Relaxed structures: Al3Te2Se2

Biaxial strain was applied to Al3Te2Se2 in the (100) plane. Positive strain is tensile. Indices refer to the conventional cell of the ordered crystal (C2/m). The atoms and the rest of the lattice relaxed, so that the only stress is the imposed one.

Al3Te2Se2 (C2/m), relaxed in PBEsol+D4 (our DFT code):
{"group": "C2/m", "cell": {"a": 12.491, "b": 3.787, "c": 6.669, "beta": 98.37}, "sites": [["Al", "2a", 0, 0, 0], ["Al", "4i", 0.2411, 0.5, 0.2375], ["Se", "4i", 0.1291, 0.5, 0.8888], ["Te", "4i", 0.12, 0, 0.3826]]}

Al3Te2Se2 (C2/m), relaxed in WC (SIESTA):
{"group": "C2/m", "cell": {"a": 12.721, "b": 3.855, "c": 6.781, "beta": 98.41}, "sites": [["Al", "2a", 0, 0, 0], ["Al", "4i", 0.2409, 0.5, 0.2387], ["Se", "4i", 0.1301, 0.5, 0.8905], ["Te", "4i", 0.1211, 0, 0.3812]]}

Al3Te2Se2 (C2/m), -0.75% biaxial strain in the (100) plane, relaxed in r2SCAN (our DFT code):
{"group": "C2/m", "cell": {"a": 12.794, "b": 3.826, "c": 6.77, "beta": 98.41}, "sites": [["Al", "2a", 0, 0, 0], ["Al", "4i", 0.2413, 0.5, 0.2368], ["Se", "4i", 0.1305, 0.5, 0.8936], ["Te", "4i", 0.1236, 0, 0.3782]]}

Al3Te2Se2 (C2/m), -0.75% biaxial strain in the (100) plane, relaxed in PBEsol (VASP):
{"group": "C2/m", "cell": {"a": 12.667, "b": 3.794, "c": 6.695, "beta": 98.26}, "sites": [["Al", "2a", 0, 0, 0], ["Al", "4i", 0.2413, 0.5, 0.2372], ["Se", "4i", 0.1297, 0.5, 0.89], ["Te", "4i", 0.1211, 0, 0.3822]]}

Al3Te2Se2 (C2/m), -0.75% biaxial strain in the (100) plane, relaxed in PBEsol+D4 (our DFT code):
{"group": "C2/m", "cell": {"a": 12.548, "b": 3.759, "c": 6.619, "beta": 98.24}, "sites": [["Al", "2a", 0, 0, 0], ["Al", "4i", 0.2409, 0.5, 0.2378], ["Se", "4i", 0.1292, 0.5, 0.8878], ["Te", "4i", 0.1197, 0, 0.3841]]}

Al3Te2Se2 (C2/m), -0.75% biaxial strain in the (100) plane, relaxed in HSE06 (our DFT code):
{"group": "C2/m", "cell": {"a": 12.756, "b": 3.809, "c": 6.734, "beta": 98.4}, "sites": [["Al", "2a", 0, 0, 0], ["Al", "4i", 0.2412, 0.5, 0.2359], ["Se", "4i", 0.1303, 0.5, 0.8922], ["Te", "4i", 0.1237, 0, 0.3785]]}

Al3Te2Se2 (C2/m), -0.75% biaxial strain in the (100) plane, relaxed in WC (SIESTA):
{"group": "C2/m", "cell": {"a": 12.776, "b": 3.827, "c": 6.732, "beta": 98.26}, "sites": [["Al", "2a", 0, 0, 0], ["Al", "4i", 0.2408, 0.5, 0.2389], ["Se", "4i", 0.1302, 0.5, 0.8895], ["Te", "4i", 0.1208, 0, 0.3826]]}

Al3Te2Se2 (C2/m), +0.75% biaxial strain in the (100) plane, relaxed in r2SCAN (our DFT code):
{"group": "C2/m", "cell": {"a": 12.705, "b": 3.883, "c": 6.872, "beta": 98.76}, "sites": [["Al", "2a", 0, 0, 0], ["Al", "4i", 0.2408, 0.5, 0.2354], ["Se", "4i", 0.1301, 0.5, 0.8952], ["Te", "4i", 0.1241, 0, 0.3749]]}

Al3Te2Se2 (C2/m), +0.75% biaxial strain in the (100) plane, relaxed in PBEsol (VASP):
{"group": "C2/m", "cell": {"a": 12.558, "b": 3.851, "c": 6.796, "beta": 98.58}, "sites": [["Al", "2a", 0, 0, 0], ["Al", "4i", 0.2415, 0.5, 0.2362], ["Se", "4i", 0.1296, 0.5, 0.8918], ["Te", "4i", 0.1218, 0, 0.3788]]}

Al3Te2Se2 (C2/m), +0.75% biaxial strain in the (100) plane, relaxed in PBEsol+D4 (our DFT code):
{"group": "C2/m", "cell": {"a": 12.434, "b": 3.816, "c": 6.719, "beta": 98.52}, "sites": [["Al", "2a", 0, 0, 0], ["Al", "4i", 0.2412, 0.5, 0.2371], ["Se", "4i", 0.1291, 0.5, 0.8897], ["Te", "4i", 0.1204, 0, 0.381]]}

Al3Te2Se2 (C2/m), +0.75% biaxial strain in the (100) plane, relaxed in HSE06 (our DFT code):
{"group": "C2/m", "cell": {"a": 12.662, "b": 3.866, "c": 6.836, "beta": 98.73}, "sites": [["Al", "2a", 0, 0, 0], ["Al", "4i", 0.2409, 0.5, 0.2345], ["Se", "4i", 0.13, 0.5, 0.8938], ["Te", "4i", 0.1243, 0, 0.3751]]}

Al3Te2Se2 (C2/m), +0.75% biaxial strain in the (100) plane, relaxed in WC (SIESTA):
{"group": "C2/m", "cell": {"a": 12.667, "b": 3.885, "c": 6.834, "beta": 98.56}, "sites": [["Al", "2a", 0, 0, 0], ["Al", "4i", 0.2411, 0.5, 0.2383], ["Se", "4i", 0.13, 0.5, 0.8917], ["Te", "4i", 0.1214, 0, 0.3794]]}

Al3Te2Se2 (C2/m), +1.5% biaxial strain in the (100) plane, relaxed in r2SCAN (our DFT code):
{"group": "C2/m", "cell": {"a": 12.662, "b": 3.912, "c": 6.924, "beta": 98.94}, "sites": [["Al", "2a", 0, 0, 0], ["Al", "4i", 0.2404, 0.5, 0.2345], ["Se", "4i", 0.13, 0.5, 0.8959], ["Te", "4i", 0.1243, 0, 0.3731]]}

Al3Te2Se2 (C2/m), +1.5% biaxial strain in the (100) plane, relaxed in PBEsol (VASP):
{"group": "C2/m", "cell": {"a": 12.504, "b": 3.88, "c": 6.847, "beta": 98.75}, "sites": [["Al", "2a", 0, 0, 0], ["Al", "4i", 0.2415, 0.5, 0.2357], ["Se", "4i", 0.1295, 0.5, 0.8927], ["Te", "4i", 0.1222, 0, 0.3771]]}

Al3Te2Se2 (C2/m), +1.5% biaxial strain in the (100) plane, relaxed in PBEsol+D4 (our DFT code):
{"group": "C2/m", "cell": {"a": 12.376, "b": 3.844, "c": 6.769, "beta": 98.68}, "sites": [["Al", "2a", 0, 0, 0], ["Al", "4i", 0.2413, 0.5, 0.2367], ["Se", "4i", 0.129, 0.5, 0.8906], ["Te", "4i", 0.1207, 0, 0.3794]]}

Al3Te2Se2 (C2/m), +1.5% biaxial strain in the (100) plane, relaxed in HSE06 (our DFT code):
{"group": "C2/m", "cell": {"a": 12.615, "b": 3.895, "c": 6.887, "beta": 98.91}, "sites": [["Al", "2a", 0, 0, 0], ["Al", "4i", 0.2406, 0.5, 0.2337], ["Se", "4i", 0.1298, 0.5, 0.8945], ["Te", "4i", 0.1246, 0, 0.3733]]}

Al3Te2Se2 (C2/m), +1.5% biaxial strain in the (100) plane, relaxed in WC (SIESTA):
{"group": "C2/m", "cell": {"a": 12.616, "b": 3.914, "c": 6.884, "beta": 98.74}, "sites": [["Al", "2a", 0, 0, 0], ["Al", "4i", 0.2411, 0.5, 0.2378], ["Se", "4i", 0.1299, 0.5, 0.8926], ["Te", "4i", 0.1218, 0, 0.3777]]}

Al3Te2Se2 (C2/m), +1.5% biaxial strain in the (100) plane, other dimensions held, relaxed in r2SCAN (our DFT code):
{"group": "C2/m", "cell": {"a": 12.753, "b": 3.912, "c": 6.924, "beta": 98.7}, "sites": [["Al", "2a", 0, 0, 0], ["Al", "4i", 0.2402, 0.5, 0.2341], ["Se", "4i", 0.1303, 0.5, 0.8962], ["Te", "4i", 0.1248, 0, 0.3732]]}

Al3Te2Se2 (C2/m), +1.5% biaxial strain in the (100) plane, other dimensions held, relaxed in PBEsol (VASP):
{"group": "C2/m", "cell": {"a": 12.617, "b": 3.88, "c": 6.847, "beta": 98.54}, "sites": [["Al", "2a", 0, 0, 0], ["Al", "4i", 0.2414, 0.5, 0.2355], ["Se", "4i", 0.1298, 0.5, 0.8933], ["Te", "4i", 0.1228, 0, 0.3771]]}

Al3Te2Se2 (C2/m), +1.5% biaxial strain in the (100) plane, other dimensions held, relaxed in PBEsol+D4 (our DFT code):
{"group": "C2/m", "cell": {"a": 12.497, "b": 3.844, "c": 6.769, "beta": 98.5}, "sites": [["Al", "2a", 0, 0, 0], ["Al", "4i", 0.2412, 0.5, 0.2366], ["Se", "4i", 0.1294, 0.5, 0.8912], ["Te", "4i", 0.1213, 0, 0.3794]]}

Al3Te2Se2 (C2/m), +1.5% biaxial strain in the (100) plane, other dimensions held, relaxed in HSE06 (our DFT code):
{"group": "C2/m", "cell": {"a": 12.714, "b": 3.895, "c": 6.887, "beta": 98.68}, "sites": [["Al", "2a", 0, 0, 0], ["Al", "4i", 0.2404, 0.5, 0.2333], ["Se", "4i", 0.1302, 0.5, 0.8948], ["Te", "4i", 0.1252, 0, 0.3733]]}

Al3Te2Se2 (C2/m), +1.5% biaxial strain in the (100) plane, other dimensions held, relaxed in WC (SIESTA):
{"group": "C2/m", "cell": {"a": 12.726, "b": 3.914, "c": 6.884, "beta": 98.55}, "sites": [["Al", "2a", 0, 0, 0], ["Al", "4i", 0.2411, 0.5, 0.2377], ["Se", "4i", 0.1303, 0.5, 0.8932], ["Te", "4i", 0.1225, 0, 0.3779]]}
